Relaxed structures: Hf3Zr2MnGaSb2

In Hf3Zr2MnGaSb2, the spins of the Mn atoms were started parallel, alternating in sign from one plane of Mn to the next, or absent. Indices refer to the conventional cell of the ordered crystal (Amm2). On the hexagonal axes of the simpler crystal in which Mn and Zr aren't told apart, (001) is of the type {11-20} and (100) is of the type {0001}. The atoms, the lattice and the sizes of the moments relaxed in each state.

Hf3Zr2MnGaSb2 (Amm2), spins ferromagnetic, relaxed in r2SCAN:
{"group": "Amm2", "cell": {"a": 3.936, "b": 13.172, "c": 7.414}, "sites": [["Ga", "2b", 0.5, 0, 0.9979], ["Hf", "2a", 0, 0, 0.2426], ["Hf", "4d", 0, 0.1199, 0.8768], ["Mn", "2b", 0.5, 0, 0.608], ["Sb", "4d", 0, 0.1672, 0.4998], ["Zr", "4e", 0.5, 0.1969, 0.199]]}

Hf3Zr2MnGaSb2 (Amm2), spins ferromagnetic, relaxed in PBEsol:
{"group": "Amm2", "cell": {"a": 3.828, "b": 12.996, "c": 7.419}, "sites": [["Ga", "2b", 0.5, 0, 0.9953], ["Hf", "2a", 0, 0, 0.2433], ["Hf", "4d", 0, 0.1221, 0.8748], ["Mn", "2b", 0.5, 0, 0.6153], ["Sb", "4d", 0, 0.1636, 0.5], ["Zr", "4e", 0.5, 0.1987, 0.1982]]}

Hf3Zr2MnGaSb2 (Amm2), spins ferromagnetic, relaxed in HSE03:
{"group": "Amm2", "cell": {"a": 3.956, "b": 13.252, "c": 7.391}, "sites": [["Ga", "2b", 0.5, 0, 0], ["Hf", "2a", 0, 0, 0.2441], ["Hf", "4d", 0, 0.1196, 0.8776], ["Mn", "2b", 0.5, 0, 0.6014], ["Sb", "4d", 0, 0.1697, 0.4997], ["Zr", "4e", 0.5, 0.1964, 0.2]]}

Hf3Zr2MnGaSb2 (Amm2), spins ferromagnetic, relaxed in HSE06:
{"group": "Amm2", "cell": {"a": 3.967, "b": 13.223, "c": 7.378}, "sites": [["Ga", "2b", 0.5, 0, 0.9997], ["Hf", "2a", 0, 0, 0.2428], ["Hf", "4d", 0, 0.1196, 0.8781], ["Mn", "2b", 0.5, 0, 0.6008], ["Sb", "4d", 0, 0.1696, 0.4997], ["Zr", "4e", 0.5, 0.1962, 0.2004]]}

Hf3Zr2MnGaSb2 (Amm2), spins alternating (001) planes, relaxed in r2SCAN:
{"group": "Amm2", "cell": {"a": 3.967, "b": 13.126, "c": 7.39}, "sites": [["Ga", "2b", 0.5, 0, 0.998], ["Hf", "2a", 0, 0, 0.2408], ["Hf", "4d", 0, 0.1195, 0.8778], ["Mn", "2b", 0.5, 0, 0.61], ["Sb", "4d", 0, 0.1668, 0.4992], ["Zr", "4e", 0.5, 0.1974, 0.1987]]}

Hf3Zr2MnGaSb2 (Amm2), spins alternating (001) planes, relaxed in PBEsol:
{"group": "Amm2", "cell": {"a": 3.864, "b": 12.934, "c": 7.393}, "sites": [["Ga", "2b", 0.5, 0, 0.995], ["Hf", "2a", 0, 0, 0.2407], ["Hf", "4d", 0, 0.1218, 0.8759], ["Mn", "2b", 0.5, 0, 0.6166], ["Sb", "4d", 0, 0.1631, 0.4995], ["Zr", "4e", 0.5, 0.1994, 0.1984]]}

Hf3Zr2MnGaSb2 (Amm2), spins alternating (001) planes, relaxed in HSE03:
{"group": "Amm2", "cell": {"a": 3.975, "b": 13.233, "c": 7.374}, "sites": [["Ga", "2b", 0.5, 0, 0.0002], ["Hf", "2a", 0, 0, 0.2434], ["Hf", "4d", 0, 0.1192, 0.878], ["Mn", "2b", 0.5, 0, 0.6017], ["Sb", "4d", 0, 0.1698, 0.4994], ["Zr", "4e", 0.5, 0.1963, 0.1999]]}

Hf3Zr2MnGaSb2 (Amm2), spins alternating (001) planes, relaxed in HSE06:
{"group": "Amm2", "cell": {"a": 3.976, "b": 13.22, "c": 7.366}, "sites": [["Ga", "2b", 0.5, 0, 0.0003], ["Hf", "2a", 0, 0, 0.243], ["Hf", "4d", 0, 0.119, 0.8782], ["Mn", "2b", 0.5, 0, 0.6014], ["Sb", "4d", 0, 0.1698, 0.4995], ["Zr", "4e", 0.5, 0.1962, 0.2001]]}

Hf3Zr2MnGaSb2 (Amm2), spins alternating (100) planes, relaxed in r2SCAN:
{"group": "Amm2", "cell": {"a": 7.945, "b": 13.185, "c": 7.368}, "sites": [["Ga", "2a", 0, 0, 0.0014], ["Ga", "2b", 0.5, 0, 0.0016], ["Hf", "4c", 0.2501, 0, 0.7578], ["Hf", "8f", 0.25, 0.1183, 0.1228], ["Mn", "2a", 0, 0, 0.3906], ["Mn", "2b", 0.5, 0, 0.3906], ["Sb", "8f", 0.25, 0.1685, 0.5006], ["Zr", "4d", 0, 0.1963, 0.8017], ["Zr", "4e", 0.5, 0.1963, 0.8018]]}

Hf3Zr2MnGaSb2 (Amm2), spins alternating (100) planes, relaxed in PBEsol:
{"group": "Amm2", "cell": {"a": 3.808, "b": 13.047, "c": 7.425}, "sites": [["Ga", "2b", 0.5, 0, 0.0028], ["Hf", "2a", 0, 0, 0.7533], ["Hf", "4d", 0, 0.1213, 0.1261], ["Mn", "2b", 0.5, 0, 0.3889], ["Sb", "4d", 0, 0.1649, 0.4992], ["Zr", "4e", 0.5, 0.1978, 0.8021]]}

Hf3Zr2MnGaSb2 (Amm2), spins alternating (100) planes, relaxed in HSE03:
{"group": "Amm2", "cell": {"a": 8.029, "b": 13.281, "c": 7.315}, "sites": [["Ga", "2a", 0, 0, 0.9999], ["Ga", "2b", 0.5, 0, 0.9981], ["Hf", "4c", 0.2493, 0, 0.7563], ["Hf", "8f", 0.2503, 0.1172, 0.1217], ["Mn", "2a", 0, 0, 0.3953], ["Mn", "2b", 0.5, 0, 0.395], ["Sb", "8f", 0.25, 0.1716, 0.5014], ["Zr", "4d", 0, 0.1957, 0.8018], ["Zr", "4e", 0.5, 0.1957, 0.8016]]}

Hf3Zr2MnGaSb2 (Amm2), spins alternating (100) planes, relaxed in HSE06:
{"group": "Amm2", "cell": {"a": 8.037, "b": 13.268, "c": 7.305}, "sites": [["Ga", "2a", 0, 0, 0.9987], ["Ga", "2b", 0.5, 0, 0.9989], ["Hf", "4c", 0.2501, 0, 0.7568], ["Hf", "8f", 0.25, 0.1169, 0.1215], ["Mn", "2a", 0, 0, 0.3952], ["Mn", "2b", 0.5, 0, 0.3952], ["Sb", "8f", 0.25, 0.1717, 0.5014], ["Zr", "4d", 0, 0.1957, 0.8016], ["Zr", "4e", 0.5, 0.1957, 0.8017]]}

Hf3Zr2MnGaSb2 (Amm2), no spin, relaxed in r2SCAN:
{"group": "Amm2", "cell": {"a": 3.772, "b": 13.086, "c": 7.617}, "sites": [["Ga", "2b", 0.5, 0, 0.011], ["Hf", "2a", 0, 0, 0.2498], ["Hf", "4d", 0, 0.1151, 0.8584], ["Mn", "2b", 0.5, 0, 0.6731], ["Sb", "4d", 0, 0.1671, 0.4885], ["Zr", "4e", 0.5, 0.2, 0.1862]]}

Hf3Zr2MnGaSb2 (Amm2), no spin, relaxed in PBEsol:
{"group": "Amm2", "cell": {"a": 3.674, "b": 12.949, "c": 7.653}, "sites": [["Ga", "2b", 0.5, 0, 0.0101], ["Hf", "2a", 0, 0, 0.2511], ["Hf", "4d", 0, 0.1168, 0.8569], ["Mn", "2b", 0.5, 0, 0.674], ["Sb", "4d", 0, 0.1644, 0.4899], ["Zr", "4e", 0.5, 0.2001, 0.1857]]}

Hf3Zr2MnGaSb2 (Amm2), no spin, relaxed in HSE03:
{"group": "Amm2", "cell": {"a": 3.788, "b": 13.245, "c": 7.487}, "sites": [["Ga", "2b", 0.5, 0, 0.0092], ["Hf", "2a", 0, 0, 0.2559], ["Hf", "4d", 0, 0.1166, 0.862], ["Mn", "2b", 0.5, 0, 0.6495], ["Sb", "4d", 0, 0.1701, 0.4909], ["Zr", "4e", 0.5, 0.1988, 0.1898]]}

Hf3Zr2MnGaSb2 (Amm2), no spin, relaxed in HSE06:
{"group": "Amm2", "cell": {"a": 3.794, "b": 13.245, "c": 7.463}, "sites": [["Ga", "2b", 0.5, 0, 0.0086], ["Hf", "2a", 0, 0, 0.2555], ["Hf", "4d", 0, 0.1166, 0.863], ["Mn", "2b", 0.5, 0, 0.6467], ["Sb", "4d", 0, 0.1701, 0.4913], ["Zr", "4e", 0.5, 0.1987, 0.1903]]}
